Relaxed structures: Ta2WGe3Si3

One point defect at a time was put into Ta2WGe3Si3: Si-on-Ge antisite (14-fold site); Ta vacancy. The perfect cell has 27 atoms. Its lattice was held, and the atoms relaxed.

Ta2WGe3Si3 (C2), relaxed in PBEsol:
{"group": "C2", "cell": {"a": 4.792, "b": 8.374, "c": 6.607, "beta": 90.03}, "sites": [["Ge", "2b", 0, 0.164, 0.5], ["Ge", "4c", 0.2437, 0.9199, 0.8319], ["Si", "2b", 0, 0.8369, 0.5], ["Si", "4c", 0.2443, 0.0798, 0.1693], ["Ta", "4c", 0.2475, 0.7488, 0.1652], ["W", "2b", 0, 0.5021, 0.5]]}

Ta2WGe3Si3 (C2), relaxed in r2SCAN+rVV10:
{"group": "C2", "cell": {"a": 4.798, "b": 8.394, "c": 6.601, "beta": 90.03}, "sites": [["Ge", "2b", 0, 0.1635, 0.5], ["Ge", "4c", 0.243, 0.9204, 0.832], ["Si", "2b", 0, 0.8374, 0.5], ["Si", "4c", 0.2435, 0.0793, 0.1693], ["Ta", "4c", 0.2475, 0.7488, 0.1649], ["W", "2b", 0, 0.5021, 0.5]]}

A neutral Si-on-Ge antisite (14-fold site) in Ta2WGe3Si3 (C2), 27-atom cell, relaxed in r2SCAN:
27
Lattice="-4.8117 0 -6.613 -2.403 -4.2085 6.6109 -2.403 4.2085 6.6109" pbc="T T T"
Ge -4.818 -1.375 -3.308
Si -4.809 1.371 -3.307
Ta -6.041 -2.103 -1.092
Si -3.624 -0.662 -1.113
Ge -5.975 0.671 -1.111
Ge -6.037 -3.543 1.117
Ta -3.595 -2.099 1.092
Si -5.986 -0.667 1.114
Si -1.174 -0.642 1.091
Ge -3.644 0.665 1.112
Ta -5.997 2.118 1.088
Ge -4.806 -1.373 3.304
W -7.215 -0.024 3.304
W -2.398 -0.011 3.302
Si -4.812 1.375 3.309
W -4.794 4.201 3.336
Si -3.558 -3.551 5.497
Ta -6.006 -2.104 5.521
Si -3.633 -0.683 5.482
Si -8.476 -0.649 5.49
Ge -5.977 0.665 5.498
Ta -3.618 2.131 5.519
Ta -3.594 -2.108 7.675
Si -5.981 -0.667 7.729
Ge -3.642 0.672 7.723
Ge -4.799 -1.381 9.908
Si -4.831 1.356 9.939

A neutral Si-on-Ge antisite (14-fold site) in Ta2WGe3Si3 (C2), 27-atom cell, relaxed in PBEsol:
27
Lattice="-4.7938 0 -6.6082 -2.3945 -4.1871 6.6065 -2.3945 4.1871 6.6065" pbc="T T T"
Ge -4.8 -1.372 -3.306
Si -4.791 1.367 -3.305
Ta -6.018 -2.092 -1.092
Si -3.609 -0.664 -1.112
Ge -5.957 0.673 -1.111
Ge -6.012 -3.52 1.117
Ta -3.581 -2.088 1.094
Si -5.967 -0.668 1.113
Si -1.172 -0.645 1.091
Ge -3.627 0.667 1.111
Ta -5.976 2.106 1.09
Ge -4.789 -1.369 3.301
W -7.188 -0.024 3.303
W -2.39 -0.013 3.299
Si -4.794 1.371 3.306
W -4.778 4.179 3.333
Si -3.55 -3.526 5.493
Ta -5.985 -2.093 5.515
Si -8.439 -0.653 5.487
Si -3.617 -0.683 5.479
Ge -5.959 0.667 5.495
Ta -3.605 2.119 5.513
Ta -3.581 -2.096 7.674
Si -5.963 -0.669 7.725
Ge -3.625 0.674 7.718
Ge -4.782 -1.377 9.902
Si -4.812 1.354 9.932

A neutral Si-on-Ge antisite (14-fold site) in Ta2WGe3Si3 (C2), 27-atom cell, relaxed in r2SCAN+rVV10:
27
Lattice="-4.7995 0 -6.6019 -2.3971 -4.1968 6.6 -2.3971 4.1968 6.6" pbc="T T T"
Ge -4.805 -1.371 -3.303
Si -4.797 1.366 -3.301
Ta -6.025 -2.097 -1.09
Si -3.616 -0.66 -1.11
Ge -5.961 0.67 -1.109
Ge -6.022 -3.533 1.115
Ta -3.586 -2.093 1.091
Si -5.97 -0.665 1.112
Si -1.171 -0.641 1.089
Ge -3.634 0.664 1.11
Ta -5.983 2.111 1.087
Ge -4.794 -1.37 3.298
W -7.197 -0.024 3.299
W -2.392 -0.011 3.296
Si -4.8 1.37 3.303
W -4.783 4.189 3.33
Si -3.55 -3.54 5.488
Ta -5.991 -2.098 5.512
Si -3.624 -0.681 5.473
Si -8.454 -0.648 5.481
Ge -5.962 0.664 5.489
Ta -3.609 2.124 5.509
Ta -3.585 -2.101 7.664
Si -5.966 -0.666 7.716
Ge -3.632 0.671 7.71
Ge -4.787 -1.378 9.892
Si -4.818 1.352 9.923

A neutral Ta vacancy in Ta2WGe3Si3 (C2), 27-atom cell, relaxed in r2SCAN:
26
Lattice="-4.8117 0 -6.613 -2.403 -4.2085 6.6109 -2.403 4.2085 6.6109" pbc="T T T"
Si -4.816 1.341 -3.29
Ta -6.025 -2.072 -1.072
Si -3.657 -0.653 -1.14
Ge -6.026 0.786 -0.998
Ge -6.074 -3.629 1.117
Ta -3.604 -2.077 1.101
Si -1.172 -0.658 1.089
Ge -3.739 0.698 1.129
Si -5.972 -0.683 1.169
Si -4.89 1.491 3.237
Ge -7.159 2.753 3.203
Ge -4.805 -1.389 3.319
W -7.23 0.027 3.325
W -2.374 -0.044 3.306
W -4.792 4.168 3.298
Ge -3.577 -3.541 5.48
Ta -6.013 -2.082 5.506
Si -8.387 -0.8 5.546
Si -3.632 -0.64 5.481
Ge -5.963 0.675 5.493
Ta -3.614 2.102 5.481
Ta -3.584 -2.11 7.69
Si -5.952 -0.656 7.729
Ge -3.626 0.677 7.713
Ge -4.79 -1.369 9.912
Si -4.773 1.359 9.918

A neutral Ta vacancy in Ta2WGe3Si3 (C2), 27-atom cell, relaxed in PBEsol:
26
Lattice="-4.7938 0 -6.6082 -2.3945 -4.1871 6.6065 -2.3945 4.1871 6.6065" pbc="T T T"
Si -4.799 1.337 -3.285
Ta -6 -2.063 -1.075
Si -3.643 -0.654 -1.141
Ge -6.002 0.78 -0.991
Ge -6.042 -3.602 1.117
Ta -3.593 -2.068 1.1
Si -1.18 -0.661 1.086
Ge -3.715 0.7 1.123
Si -5.961 -0.69 1.167
Si -4.867 1.476 3.233
Ge -7.133 2.739 3.194
Ge -4.787 -1.38 3.316
W -7.203 0.023 3.324
W -2.368 -0.038 3.305
W -4.774 4.15 3.298
Ge -3.563 -3.519 5.477
Ta -5.99 -2.072 5.502
Si -8.359 -0.789 5.548
Si -3.615 -0.643 5.481
Ge -5.944 0.677 5.489
Ta -3.601 2.093 5.478
Ta -3.571 -2.101 7.686
Si -5.938 -0.659 7.723
Ge -3.604 0.681 7.709
Ge -4.772 -1.366 9.906
Si -4.759 1.358 9.909

A neutral Ta vacancy in Ta2WGe3Si3 (C2), 27-atom cell, relaxed in r2SCAN+rVV10:
26
Lattice="-4.7995 0 -6.6019 -2.3971 -4.1968 6.6 -2.3971 4.1968 6.6" pbc="T T T"
Si -4.803 1.338 -3.284
Ta -6.009 -2.067 -1.071
Si -3.648 -0.651 -1.138
Ge -6.01 0.784 -0.994
Ge -6.057 -3.617 1.115
Ta -3.595 -2.072 1.099
Si -1.166 -0.659 1.086
Ge -3.727 0.697 1.126
Si -5.958 -0.678 1.166
Si -4.878 1.485 3.228
Ge -7.14 2.745 3.195
Ge -4.793 -1.384 3.313
W -7.212 0.025 3.321
W -2.369 -0.042 3.3
W -4.78 4.159 3.293
Ge -3.567 -3.531 5.472
Ta -5.997 -2.077 5.497
Si -8.367 -0.798 5.543
Si -3.623 -0.639 5.473
Ge -5.948 0.674 5.484
Ta -3.606 2.097 5.471
Ta -3.576 -2.105 7.678
Si -5.94 -0.656 7.716
Ge -3.616 0.676 7.7
Ge -4.778 -1.365 9.896
Si -4.762 1.355 9.901
